Relaxed structures from a DFT study of interstitial Ta in Dy2O3 (Ia-3)

They can include metastable forms and reference structures, such as a clean host or a free molecule. Learned potentials proposed many of the starting structures, and made any amorphous part.

A periodic cell (Dy64O96Ta, charge +4, atomic moments summing to 0.8 μB), relaxed in r2SCAN:
161
Lattice="-10.5989 -10.5989 0 -10.5989 0 -10.5989 0 -10.5989 -10.5989" pbc="T T T"
O -12.286 -12.035 -19.966
O -14.624 -13.996 -19.774
O -17.253 -16.892 -19.722
Dy -13.523 -16.159 -18.529
Ta -13.249 -13.248 -18.548
Dy -10.572 -7.943 -18.193
O -14.5 -11.866 -17.574
O -17.282 -14.914 -17.365
O -9.245 -9.604 -17.374
O -16.956 -19.678 -17.282
O -14.829 -17.404 -17.263
O -11.874 -12.501 -17.322
O -14.212 -14.462 -17.129
O -19.709 -17.294 -16.942
O -12.086 -9.27 -16.9
Dy -13.226 -18.242 -15.856
Dy -15.915 -15.948 -15.863
Dy -18.583 -13.616 -15.857
Dy -7.944 -8.297 -15.899
Dy -10.558 -10.57 -15.821
Dy -13.308 -12.971 -15.568
O -14.419 -19.816 -14.863
O -17.377 -17.259 -14.882
O -9.111 -11.975 -14.851
O -14.422 -9.242 -14.888
O -12.115 -14.56 -14.784
O -11.632 -17.395 -14.522
O -16.903 -14.412 -14.537
O -14.931 -12.051 -14.493
O -9.585 -9.125 -14.532
O -11.642 -6.806 -14.518
O -14.524 -16.943 -14.402
O -19.813 -14.869 -14.412
O -9.227 -14.855 -14.399
O -11.985 -11.665 -14.4
O -6.687 -9.543 -14.407
Dy -15.91 -18.556 -13.587
Dy -10.567 -13.271 -13.552
Dy -2.986 -10.57 -13.299
Dy -12.884 -5.343 -13.282
Dy -18.198 -15.897 -13.243
Dy -12.913 -15.927 -13.198
Dy -13.614 -10.555 -13.215
Dy -8.284 -10.595 -13.236
Dy -10.588 -18.54 -12.909
Dy -15.919 -13.244 -12.871
Dy -5.331 -13.226 -12.945
Dy -10.6 -7.95 -12.893
O -11.974 -20.153 -12.095
O -9.212 -16.954 -12.089
O -14.528 -14.839 -12.101
O -17.284 -11.628 -12.085
O -6.671 -11.642 -12.098
O -11.984 -9.535 -12.103
O -9.234 -6.317 -12.075
O -20.193 -12.085 -11.96
O -9.564 -12.082 -11.977
O -14.856 -9.092 -11.979
O -4.267 -9.102 -11.975
O -6.356 -6.788 -11.985
O -11.567 -3.847 -12.004
O -11.633 -14.413 -11.95
O -17.408 -14.514 -11.655
O -3.784 -11.937 -11.713
O -9.106 -9.216 -11.657
O -12.078 -17.28 -11.634
O -6.788 -14.522 -11.646
O -14.406 -11.957 -11.645
O -12.075 -6.655 -11.609
Dy -13.19 -2.927 -10.929
Dy -7.955 -18.2 -10.597
Dy -15.895 -15.889 -10.601
Dy -10.598 -15.897 -10.585
Dy -13.242 -13.58 -10.589
Dy -18.514 -12.881 -10.64
Dy -7.996 -12.913 -10.62
Dy -15.892 -10.589 -10.589
Dy -10.614 -10.595 -10.595
Dy -5.32 -10.589 -10.621
Dy -13.245 -8.295 -10.605
Dy -2.673 -8.254 -10.641
Dy -7.94 -7.611 -10.609
Dy -10.545 -5.332 -10.615
O -17.387 -9.202 -9.555
O -6.796 -9.226 -9.569
O -3.814 -6.661 -9.566
O -14.412 -6.628 -9.597
O -9.097 -14.53 -9.542
O -12.102 -11.96 -9.549
O -9.06 -3.941 -9.545
O -9.542 -17.418 -9.215
O -14.852 -14.402 -9.234
O -16.95 -12.084 -9.234
O -6.416 -12.097 -9.245
O -11.652 -9.091 -9.229
O -1.07 -9.093 -9.233
O -9.549 -6.793 -9.221
O -11.963 -14.853 -9.094
O -9.249 -11.633 -9.115
O -14.531 -9.52 -9.102
O -3.961 -9.509 -9.105
O -6.672 -6.344 -9.116
O -9.215 -0.983 -9.132
O -11.997 -4.032 -8.923
Dy -10.607 -13.241 -8.28
Dy -15.926 -7.955 -8.304
Dy -5.322 -7.911 -8.288
Dy -10.276 -2.658 -8.28
Dy -7.656 -10.552 -7.977
Dy -2.376 -10.338 -7.968
Dy -2.983 -5.301 -7.956
Dy -8.319 -15.918 -7.949
Dy -18.179 -10.579 -7.949
Dy -12.916 -10.597 -7.942
Dy -8.242 -5.346 -7.921
Dy -5.622 -13.24 -7.618
Dy -10.577 -7.987 -7.61
Dy -5.291 -2.657 -7.618
O -14.534 -11.644 -6.804
O -9.227 -9.554 -6.782
O -11.938 -6.389 -6.793
O -1.368 -6.378 -6.796
O -6.649 -4.265 -6.783
O -9.548 -14.413 -6.664
O -11.646 -12.095 -6.664
O -6.349 -9.105 -6.677
O -4.247 -6.807 -6.669
O -9.482 -3.801 -6.653
O -6.839 -11.957 -6.353
O -6.801 -1.368 -6.356
O -12.085 -9.237 -6.332
O -9.103 -6.671 -6.329
O -3.797 -3.937 -6.349
Dy -13.255 -12.916 -5.309
Dy -15.9 -10.6 -5.313
Dy -10.603 -10.608 -5.298
Dy -5.354 -10.566 -5.283
Dy -7.958 -8.287 -5.289
Dy -2.654 -7.603 -5.293
Dy -10.578 -5.309 -5.277
Dy -5.285 -5.303 -5.303
Dy -0.007 -5.309 -5.309
Dy -7.903 -2.985 -5.278
O -1.493 -3.941 -4.253
O -9.09 -11.982 -4.244
O -6.792 -6.682 -4.241
O -9.543 -9.11 -3.913
O -6.335 -3.816 -3.921
O -4.266 -1.485 -3.948
O -11.97 -11.658 -3.797
O -6.665 -9.58 -3.823
O -3.914 -6.363 -3.795
Dy -10.579 -13.253 -3.027
Dy -5.299 -7.948 -3.005
Dy -8.3 -10.6 -2.655
Dy -7.615 -5.303 -2.663
O -3.914 -4.233 -1.498
O -6.314 -6.773 -1.366
O -9.121 -9.238 -1.016
Dy -5.34 -5.328 -0.077
Dy -10.583 -10.549 -0.035

A periodic cell (Dy64O96Ta, charge +5), relaxed in r2SCAN:
161
Lattice="-10.5989 -10.5989 0 -10.5989 0 -10.5989 0 -10.5989 -10.5989" pbc="T T T"
O -12.128 -11.965 -20.164
O -14.86 -14.404 -19.831
O -17.265 -16.937 -19.702
Dy -12.929 -10.649 -18.61
Dy -13.585 -15.897 -18.544
Dy -15.909 -13.259 -18.23
Dy -10.556 -7.916 -18.216
O -9.154 -9.509 -17.459
O -17.274 -14.832 -17.398
O -14.531 -11.631 -17.382
O -16.931 -19.669 -17.264
O -14.843 -17.373 -17.281
O -11.689 -12.16 -17.343
O -19.714 -17.266 -16.929
O -14.394 -14.504 -16.945
O -11.917 -9.315 -16.625
Dy -10.153 -11.045 -16.343
Dy -13.25 -18.218 -15.904
Dy -15.887 -15.901 -15.905
Dy -10.613 -15.896 -15.908
Dy -18.548 -13.591 -15.887
Dy -13.283 -12.917 -15.941
Dy -5.302 -10.609 -15.884
Dy -7.887 -8.269 -15.947
O -17.399 -17.27 -14.875
O -14.423 -19.836 -14.85
O -12.078 -14.423 -14.825
O -9.037 -12.044 -14.807
O -13.891 -9.224 -14.784
Ta -11.847 -9.352 -14.65
O -11.883 -11.327 -14.579
O -9.871 -9.281 -14.613
O -11.647 -17.374 -14.536
O -16.94 -14.386 -14.53
O -14.82 -12.081 -14.486
O -11.712 -7.307 -14.522
O -14.53 -16.943 -14.407
O -19.84 -14.904 -14.419
O -9.233 -14.866 -14.369
O -6.775 -9.527 -14.419
Dy -15.893 -18.55 -13.588
Dy -10.549 -13.311 -13.567
Dy -18.16 -15.874 -13.263
Dy -12.909 -15.903 -13.249
Dy -8.281 -10.642 -13.214
Dy -2.981 -10.606 -13.247
Dy -12.946 -5.289 -13.203
Dy -13.802 -10.788 -13.038
Dy -10.593 -18.548 -12.917
Dy -15.945 -13.306 -12.871
Dy -5.301 -13.246 -12.912
Dy -10.41 -7.74 -12.694
O -11.974 -9.487 -12.604
O -11.961 -20.15 -12.073
O -9.216 -16.954 -12.072
O -14.521 -14.863 -12.086
O -17.264 -11.645 -12.085
O -6.694 -11.647 -12.103
O -11.622 -14.398 -11.97
O -20.161 -12.097 -11.954
O -9.567 -12.083 -11.966
O -14.846 -9.175 -11.988
O -4.255 -9.108 -11.967
O -6.335 -6.787 -11.976
O -9.14 -6.204 -12.011
O -11.674 -3.823 -11.975
O -3.825 -11.982 -11.654
O -9.117 -9.187 -11.676
O -12.024 -6.689 -11.651
O -12.09 -17.267 -11.643
O -17.393 -14.516 -11.636
O -6.795 -14.532 -11.637
O -14.486 -12.058 -11.502
Dy -10.589 -21.185 -10.596
Dy -7.953 -18.212 -10.597
Dy -15.893 -15.904 -10.604
Dy -10.592 -15.91 -10.6
Dy -5.32 -15.879 -10.579
Dy -13.233 -13.637 -10.573
Dy -18.555 -12.909 -10.594
Dy -7.939 -12.931 -10.588
Dy -10.543 -10.636 -10.551
Dy -5.298 -10.606 -10.61
Dy -13.294 -8.252 -10.589
Dy -2.649 -8.289 -10.603
Dy -7.892 -7.572 -10.552
Dy -13.274 -2.985 -10.61
Dy -15.953 -10.604 -10.541
Dy -10.594 -5.243 -10.545
O -12.078 -11.957 -9.604
O -17.378 -9.206 -9.553
O -6.812 -9.231 -9.556
O -14.379 -6.672 -9.588
O -3.812 -6.678 -9.563
O -9.099 -14.523 -9.532
O -9.104 -3.919 -9.539
O -11.652 -9.081 -9.343
O -9.551 -17.403 -9.203
O -14.861 -14.404 -9.216
O -16.958 -12.094 -9.218
O -6.366 -12.099 -9.223
O -9.553 -6.786 -9.233
O -11.967 -14.857 -9.086
O -9.241 -11.616 -9.12
O -3.928 -9.576 -9.098
O -14.522 -9.524 -9.122
O -1.073 -9.12 -9.122
O -6.682 -6.337 -9.104
O -11.992 -4.254 -9.12
O -9.248 -1.031 -9.03
Dy -10.613 -2.7 -8.352
Dy -10.609 -13.248 -8.29
Dy -5.324 -7.965 -8.337
Dy -15.886 -7.924 -8.283
Dy -8.267 -15.889 -7.959
Dy -18.145 -10.585 -7.998
Dy -12.92 -10.598 -7.959
Dy -3.027 -5.254 -8.005
Dy -7.608 -10.588 -7.948
Dy -8.289 -5.296 -7.942
Dy -10.597 -7.943 -7.623
Dy -5.304 -2.643 -7.609
O -14.544 -11.637 -6.797
O -9.213 -9.54 -6.801
O -4.395 -6.713 -6.758
O -1.412 -6.378 -6.781
O -11.964 -6.335 -6.802
O -6.68 -4.241 -6.794
O -9.583 -14.42 -6.657
O -11.659 -12.101 -6.685
O -6.293 -9.12 -6.656
O -9.568 -3.731 -6.65
O -12.089 -9.23 -6.384
O -6.778 -11.957 -6.316
O -9.102 -6.655 -6.336
O -3.813 -3.934 -6.345
O -6.869 -1.351 -6.329
Dy -2.86 -7.395 -5.488
Dy -10.562 -15.85 -5.355
Dy -13.255 -12.923 -5.301
Dy -5.348 -10.655 -5.336
Dy -10.595 -10.604 -5.303
Dy -7.939 -8.278 -5.298
Dy -5.356 -5.246 -5.304
Dy -7.9 -3.054 -5.285
O -9.097 -11.985 -4.24
O -6.776 -6.676 -4.223
O -1.518 -4.045 -4.246
O -9.514 -9.109 -3.929
O -3.91 -6.352 -3.874
O -6.345 -3.821 -3.906
O -4.265 -1.503 -3.934
O -11.969 -11.684 -3.809
O -6.555 -9.546 -3.781
Dy -10.6 -13.259 -2.979
Dy -5.309 -7.905 -2.951
Dy -8.275 -10.601 -2.643
Dy -7.615 -5.312 -2.624
O -3.927 -4.289 -1.519
O -6.31 -6.819 -1.372
O -9.096 -9.234 -1.034

A periodic cell (Dy32O48Ta, charge +5), relaxed in r2SCAN:
81
Lattice="0 0 -10.5989 0 10.5989 0 10.5989 0 0" pbc="T T T"
Dy 5.325 5.308 -10.592
Dy 2.625 8.293 -10.575
O 3.816 1.382 -9.578
O 6.817 3.939 -9.608
O 9.151 9.187 -9.65
O 1.473 6.714 -9.537
O 6.388 6.808 -9.273
O 4.284 9.124 -9.255
O 6.675 1.038 -9.213
O 9.568 1.5 -9.203
O 1.089 3.802 -9.242
O 3.968 4.28 -9.116
O 9.259 6.328 -9.131
O 1.371 9.543 -9.057
Dy 5.321 2.626 -8.361
Dy 10.584 7.919 -8.278
Dy 8.299 10.593 -8.285
Dy 3.015 0.014 -8.021
Dy 2.305 5.335 -8.009
Dy 7.658 5.273 -8.017
Dy 0.076 2.706 -7.682
Dy 5.322 7.949 -7.669
O 1.419 1.118 -6.866
O 3.913 6.389 -6.905
O 6.398 3.704 -6.751
O 9.254 4.185 -6.788
O 4.248 1.538 -6.653
O 6.694 9.76 -6.736
O 1.037 6.854 -6.647
O 9.35 9.213 -6.573
O 1.54 3.985 -6.367
O 6.68 6.541 -6.431
O 3.803 9.227 -6.384
O 8.967 1.087 -6.21
Dy 5.072 5.021 -5.604
Ta 8.053 10.091 -5.374
Dy 0.408 10.533 -5.383
Dy 5.035 0.043 -5.299
Dy 2.629 2.387 -5.31
Dy 8 3.026 -5.334
Dy 0.037 5.309 -5.304
Dy 2.722 7.56 -5.332
O 7.044 1.066 -4.455
Dy 7.051 6.995 -4.454
O 3.775 3.938 -4.23
O 9.124 6.598 -4.159
O 1.638 9.188 -4.239
O 4.636 6.831 -4.072
O 6.685 9.127 -4.102
O 1.103 1.448 -3.984
O 6.716 4.403 -3.979
O 9.595 3.753 -3.93
O 9.298 9.764 -3.913
O 1.456 6.372 -3.818
O 3.991 1.127 -3.742
Dy 5.311 2.758 -2.968
Dy 0.048 7.919 -3.017
Dy 2.345 0.017 -2.609
Dy 3.004 5.302 -2.633
Dy 8.441 5.136 -2.52
Dy 7.668 0.018 -2.404
Dy 0.083 2.61 -2.327
Dy 5.211 7.964 -2.184
O 6.73 6.37 -1.67
O 6.416 1.546 -1.459
O 1.44 4.25 -1.529
O 3.914 9.571 -1.492
O 9.291 1.031 -1.449
O 4.314 3.822 -1.398
O 9.62 6.743 -1.406
O 1.053 9.105 -1.396
O 3.825 6.701 -1.064
O 1.546 1.376 -1.049
O 9.243 3.859 -0.994
O 6.762 9.205 -1.035
Dy 8 7.565 -0.056
Dy 5.25 0.032 -0.032
Dy 7.998 2.352 -0.006
Dy 2.688 3.006 -0.017
Dy 0.079 5.313 -0.012
Dy 0.1 10.597 -0.01

A periodic cell (Dy32O48Ta, charge +4, atomic moments summing to 0.9 μB), relaxed in r2SCAN:
81
Lattice="0 0 -10.5989 0 10.5989 0 10.5989 0 0" pbc="T T T"
O 6.682 3.825 -9.688
O 3.804 1.367 -9.579
O 1.492 6.699 -9.565
O 9.168 9.213 -9.565
O 9.541 1.48 -9.23
O 1.028 3.802 -9.247
O 6.343 6.722 -9.229
O 4.293 9.081 -9.227
O 1.465 9.673 -9.223
O 6.679 0.994 -9.096
O 3.903 4.247 -9.12
O 9.259 6.375 -8.63
Dy 0.18 8.135 -8.492
Dy 5.245 2.595 -8.332
Dy 7.414 5.112 -8.153
Dy 3.02 0.011 -7.968
Dy 2.323 5.262 -7.996
Dy 8.252 10.584 -7.991
Dy 5.297 7.98 -7.654
Dy 0.021 2.593 -7.642
O 1.341 0.991 -6.822
O 3.944 6.367 -6.813
O 4.245 1.49 -6.694
O 6.343 3.796 -6.717
O 9.261 4.469 -6.704
O 9.503 8.613 -6.652
O 6.673 9.545 -6.737
O 0.825 6.7 -6.648
Ta 9.398 6.491 -6.508
O 9.093 1.344 -6.381
O 1.561 3.849 -6.41
O 7.273 6.627 -6.389
O 3.806 9.215 -6.364
Dy 0.016 0.028 -5.255
Dy 5.245 0.045 -5.297
Dy 2.685 2.254 -5.327
Dy 7.91 2.966 -5.277
Dy 5.266 5.243 -5.292
Dy 2.695 7.626 -5.283
Dy 7.75 8.472 -5.127
Dy 0.375 4.912 -4.927
O 9.201 6.628 -4.483
O 6.782 1.387 -4.265
O 3.783 3.951 -4.303
O 1.484 9.231 -4.279
O 1.002 1.508 -3.966
O 4.3 6.806 -3.964
O 9.494 3.726 -3.861
O 3.91 1.073 -3.808
O 6.657 4.264 -3.82
O 6.214 9.208 -3.84
O 9.188 9.546 -3.814
O 1.443 6.394 -3.743
Dy 5.286 2.646 -2.983
Dy 0.025 7.978 -2.981
Dy 2.323 0.004 -2.661
Dy 7.573 0.046 -2.613
Dy 3.038 5.312 -2.621
Dy 8.261 5.266 -2.608
Dy 10.576 2.603 -2.267
Dy 5.278 7.952 -2.284
O 9.209 1.042 -1.504
O 1.337 4.287 -1.526
O 6.673 6.347 -1.497
O 3.922 9.563 -1.501
O 6.326 1.485 -1.383
O 4.219 3.793 -1.395
O 9.523 6.793 -1.36
O 1.043 9.103 -1.403
O 1.497 1.378 -1.087
O 3.8 6.678 -1.059
O 9.083 3.948 -1.003
O 6.808 9.211 -1.013
Dy 0.009 0.043 -0.061
Dy 5.244 5.281 -0.059
Dy 2.694 8.316 -0.061
Dy 5.286 0.005 -0.019
Dy 7.936 2.267 -0.024
Dy 2.645 2.966 -0.021
Dy 0.049 5.273 -0.04
Dy 7.911 7.638 -0.007

A periodic cell (Dy64O96Ta, charge +4, atomic moments summing to 0.9 μB), relaxed in r2SCAN:
161
Lattice="-10.5989 -10.5989 0 -10.5989 0 -10.5989 0 -10.5989 -10.5989" pbc="T T T"
O -12.089 -11.968 -20.153
O -14.854 -14.408 -19.829
O -17.284 -16.943 -19.701
Dy -13.581 -15.903 -18.547
Dy -12.909 -10.605 -18.547
Dy -15.891 -13.249 -18.208
Dy -10.567 -7.991 -18.227
O -17.346 -14.83 -17.383
O -14.529 -11.643 -17.388
O -9.237 -9.562 -17.42
O -16.947 -19.71 -17.29
O -14.859 -17.401 -17.266
O -11.647 -12.082 -17.263
O -19.634 -17.33 -16.996
O -12.084 -9.151 -16.966
O -14.415 -14.533 -16.946
Dy -13.25 -18.218 -15.897
Dy -15.898 -15.904 -15.91
Dy -18.505 -13.569 -15.867
Dy -13.247 -12.915 -15.894
Dy -15.892 -10.604 -15.892
Dy -10.611 -10.599 -15.892
Dy -5.355 -10.544 -15.892
Dy -7.912 -8.337 -15.91
Dy -10.202 -5.696 -15.501
O -14.412 -19.823 -14.854
O -17.441 -17.252 -14.867
O -9.102 -11.961 -14.86
O -14.402 -9.213 -14.853
O -12.091 -14.529 -14.818
O -11.653 -17.398 -14.513
O -16.935 -14.376 -14.536
O -14.844 -12.08 -14.518
O -9.568 -9.056 -14.544
O -11.697 -6.863 -14.465
O -14.536 -16.936 -14.402
O -9.214 -14.844 -14.398
O -11.966 -11.638 -14.394
O -6.683 -9.536 -14.401
O -19.765 -14.8 -14.335
Dy -15.903 -18.536 -13.592
Dy -10.597 -13.247 -13.578
Dy -13.589 -10.596 -13.254
Dy -8.293 -10.594 -13.26
Dy -18.159 -15.885 -13.211
Dy -12.918 -15.897 -13.239
Dy -3.024 -10.55 -13.195
Dy -12.928 -5.331 -13.205
Dy -10.606 -18.546 -12.906
Dy -5.321 -13.255 -12.866
Dy -15.89 -13.231 -12.916
Dy -10.612 -7.987 -12.86
O -11.967 -20.149 -12.103
O -9.241 -16.916 -12.077
O -14.524 -14.831 -12.081
O -17.265 -11.64 -12.095
O -6.68 -11.63 -12.097
O -11.99 -9.55 -12.085
O -9.245 -6.33 -12.141
O -20.153 -12.095 -11.985
O -9.554 -12.085 -11.973
O -14.857 -9.103 -11.965
O -4.268 -9.1 -11.979
O -6.362 -6.797 -11.982
O -11.667 -3.814 -12.047
O -11.654 -14.385 -11.865
O -9.101 -9.215 -11.661
O -12.085 -17.258 -11.6
O -17.385 -14.506 -11.647
O -6.803 -14.53 -11.646
O -14.385 -11.971 -11.616
O -3.809 -11.973 -11.632
O -12.121 -6.661 -11.635
Dy -10.593 -10.543 -10.653
Dy -5.354 -5.305 -10.654
Dy -7.939 -18.223 -10.609
Dy -10.555 -15.932 -10.625
Dy -13.292 -13.551 -10.602
Dy -18.554 -12.908 -10.601
Dy -7.896 -12.874 -10.647
Dy -15.917 -10.58 -10.617
Dy -5.295 -10.603 -10.595
Dy -13.266 -8.281 -10.591
Dy -2.643 -8.332 -10.621
Dy -7.961 -7.605 -10.604
Dy -15.893 -5.306 -10.592
Dy -10.592 -5.287 -10.598
Dy -13.247 -2.989 -10.592
Dy -10.592 -0.006 -10.593
O -3.893 -6.755 -9.686
O -17.394 -9.232 -9.557
O -6.798 -9.218 -9.567
O -9.095 -3.932 -9.559
O -9.105 -14.488 -9.545
O -12.035 -11.982 -9.549
O -14.417 -6.679 -9.544
O -9.559 -17.386 -9.231
O -14.849 -14.462 -9.215
O -16.915 -12.112 -9.227
O -6.332 -12.089 -9.224
O -9.143 -11.512 -9.192
O -11.666 -9.117 -9.224
O -1.032 -9.098 -9.226
O -9.561 -6.796 -9.237
O -14.526 -9.582 -9.085
O -3.925 -9.566 -9.108
O -6.674 -6.343 -9.112
O -11.964 -4.251 -9.115
O -9.219 -1.054 -9.117
O -11.941 -14.821 -8.63
Dy -10.421 -13.057 -8.489
Dy -5.348 -8.002 -8.323
Dy -15.901 -7.944 -8.29
Dy -10.594 -2.651 -8.282
Dy -3.189 -5.477 -8.141
Dy -8.275 -15.926 -7.985
Dy -18.216 -10.606 -7.966
Dy -12.945 -10.595 -7.992
Dy -8.279 -5.301 -7.95
Dy -7.566 -10.577 -7.942
Dy -10.599 -7.959 -7.618
Dy -5.304 -2.605 -7.646
O -9.239 -9.598 -6.786
O -11.968 -6.379 -6.791
O -6.566 -4.243 -6.812
O -14.515 -11.648 -6.735
O -6.347 -9.095 -6.667
O -4.245 -6.793 -6.71
O -1.337 -6.109 -6.697
O -9.519 -3.807 -6.668
O -9.788 -14.498 -6.638
O -11.679 -12.568 -6.643
Ta -11.799 -14.698 -6.5
O -12.112 -9.332 -6.354
O -9.099 -6.684 -6.354
O -3.33 -3.958 -6.376
O -6.781 -1.374 -6.367
O -6.8 -11.971 -6.332
Dy -10.565 -10.572 -5.255
Dy -7.95 -8.291 -5.307
Dy -2.686 -7.623 -5.271
Dy -10.595 -5.303 -5.296
Dy -5.325 -5.342 -5.266
Dy -7.939 -2.981 -5.3
Dy -13.441 -12.709 -5.122
O -1.397 -3.962 -4.489
O -9.111 -11.966 -4.26
O -6.777 -6.657 -4.282
O -9.581 -9.12 -3.941
O -6.3 -3.812 -3.94
O -12.009 -11.653 -3.806
O -6.677 -9.538 -3.802
O -3.931 -6.339 -3.812
O -4.387 -1.406 -3.844
Dy -10.571 -13.212 -2.976
Dy -5.309 -7.958 -2.975
Dy -7.607 -5.291 -2.651
Dy -8.274 -10.589 -2.64
O -3.927 -4.267 -1.5
O -6.36 -6.797 -1.377
O -9.101 -9.221 -1.06

A periodic cell (Dy32O48Ta, charge +4, atomic moments summing to 0.9 μB), relaxed in r2SCAN:
81
Lattice="0 0 -10.5989 0 10.5989 0 10.5989 0 0" pbc="T T T"
Dy 0.026 0.052 -10.553
Dy 7.97 2.366 -10.548
Dy 5.266 5.319 -10.542
Dy 5.339 10.52 -10.268
O 3.811 1.328 -9.557
O 6.764 3.946 -9.566
O 1.47 6.683 -9.587
O 9.051 9.273 -9.638
O 6.336 6.85 -9.265
O 9.515 1.55 -9.222
O 1.028 3.804 -9.239
O 9.18 6.368 -9.153
O 4.157 9.046 -9.229
O 6.678 1.087 -9.054
O 3.896 4.267 -9.111
O 1.319 9.547 -9.116
Dy 5.257 2.72 -8.307
Dy 10.568 7.928 -8.323
Dy 2.879 0.011 -7.974
Dy 8.333 0.011 -7.972
Dy 2.27 5.311 -7.972
Dy 7.602 5.312 -7.972
Dy 10.567 2.694 -7.62
Dy 5.257 7.9 -7.638
O 6.68 9.531 -6.89
O 1.318 1.075 -6.831
O 9.179 4.256 -6.791
O 3.897 6.353 -6.833
O 4.153 1.576 -6.717
O 6.336 3.77 -6.679
O 1.027 6.819 -6.704
O 9.513 9.071 -6.718
O 1.469 3.939 -6.356
O 6.763 6.673 -6.377
O 3.811 9.295 -6.39
O 9.052 1.348 -6.306
Dy 5.342 0.104 -5.682
Dy 5.264 5.3 -5.402
Dy 7.964 8.255 -5.393
Dy 0.027 10.569 -5.392
Dy 2.567 2.358 -5.34
Dy 7.968 3.012 -5.319
Dy 10.577 5.325 -5.339
Dy 2.643 7.627 -5.339
O 3.767 3.917 -4.263
O 9.084 6.689 -4.294
O 1.483 9.225 -4.286
O 6.693 1.277 -4.033
O 4.245 6.736 -3.973
O 1.016 1.477 -3.948
O 9.55 3.812 -3.945
O 6.689 4.342 -3.866
O 1.364 6.347 -3.857
O 5.966 9.25 -3.943
O 9.252 9.466 -3.918
O 4.003 0.999 -3.743
Dy 5.288 2.972 -3.019
Dy 0.022 7.896 -3.028
Dy 2.138 0.012 -2.672
Ta 5.365 0.007 -2.675
Dy 8.041 0.018 -2.668
Dy 2.911 5.312 -2.674
Dy 8.33 5.308 -2.672
Dy 0.022 2.726 -2.316
Dy 5.29 7.645 -2.327
O 4.003 9.62 -1.601
O 1.366 4.274 -1.489
O 6.69 6.274 -1.478
O 9.255 1.162 -1.422
O 5.976 1.366 -1.409
O 4.245 3.884 -1.373
O 9.55 6.809 -1.4
O 1.016 9.145 -1.396
O 6.691 9.339 -1.32
O 1.485 1.396 -1.06
O 3.77 6.703 -1.081
O 9.087 3.934 -1.047
Dy 2.643 2.995 -0.007
Dy 10.58 5.298 -0.006
Dy 7.968 7.609 -0.029
Dy 2.569 8.262 -0.006

A periodic cell (Dy32O48Ta, charge +5), relaxed in r2SCAN:
81
Lattice="0 0 -10.5989 0 10.5989 0 10.5989 0 0" pbc="T T T"
O 6.658 3.829 -9.699
O 3.787 1.382 -9.581
O 9.16 9.218 -9.565
O 1.456 6.716 -9.546
O 1.002 3.819 -9.258
O 9.524 1.488 -9.234
O 6.323 6.72 -9.225
O 4.276 9.092 -9.231
O 1.453 9.693 -9.231
O 6.658 1.006 -9.1
O 3.879 4.257 -9.116
O 9.208 6.428 -8.611
Dy 0.174 8.172 -8.501
Dy 5.225 2.603 -8.335
Dy 7.388 5.108 -8.178
Dy 3.011 0.02 -7.974
Dy 8.227 0.012 -8.001
Dy 2.299 5.263 -7.998
Dy 0.022 2.584 -7.65
Dy 5.269 7.995 -7.66
O 1.324 0.988 -6.826
O 3.905 6.383 -6.809
O 4.231 1.5 -6.698
O 6.343 3.824 -6.723
O 9.451 8.605 -6.679
O 6.662 9.558 -6.727
O 9.293 4.569 -6.632
O 0.712 6.627 -6.595
Ta 9.324 6.559 -6.566
O 9.079 1.376 -6.389
O 1.537 3.848 -6.407
O 7.274 6.671 -6.434
O 3.793 9.228 -6.363
Dy 5.229 0.064 -5.296
Dy 2.674 2.253 -5.333
Dy 7.891 2.983 -5.27
Dy 5.221 5.239 -5.294
Dy 2.698 7.644 -5.266
Dy 10.595 0.063 -5.244
Dy 7.706 8.494 -5.114
Dy 0.41 4.872 -4.879
O 9.255 6.589 -4.576
O 6.77 1.404 -4.265
O 3.737 3.966 -4.311
O 1.462 9.25 -4.287
O 0.979 1.546 -3.973
O 4.294 6.819 -3.965
O 9.483 3.744 -3.855
O 3.892 1.087 -3.811
O 6.631 4.282 -3.827
O 1.434 6.4 -3.751
O 6.187 9.225 -3.836
O 9.163 9.54 -3.832
Dy 5.265 2.655 -2.98
Dy 0.018 7.991 -2.99
Dy 2.31 0.018 -2.66
Dy 7.552 0.057 -2.611
Dy 3.031 5.326 -2.614
Dy 8.238 5.26 -2.592
Dy 10.554 2.606 -2.258
Dy 5.262 7.966 -2.278
O 1.316 4.302 -1.554
O 9.189 1.048 -1.507
O 6.654 6.356 -1.495
O 3.9 9.574 -1.502
O 6.307 1.496 -1.389
O 4.198 3.805 -1.396
O 9.498 6.801 -1.383
O 1.024 9.109 -1.41
O 1.477 1.389 -1.091
O 3.783 6.691 -1.056
O 9.063 3.957 -0.996
O 6.787 9.223 -1.013
Dy 10.59 0.051 -0.071
Dy 0.046 5.285 -0.07
Dy 5.219 5.289 -0.058
Dy 2.678 8.328 -0.065
Dy 5.264 0.017 -0.024
Dy 7.914 2.271 -0.026
Dy 2.629 2.972 -0.025
Dy 7.886 7.653 -0.019
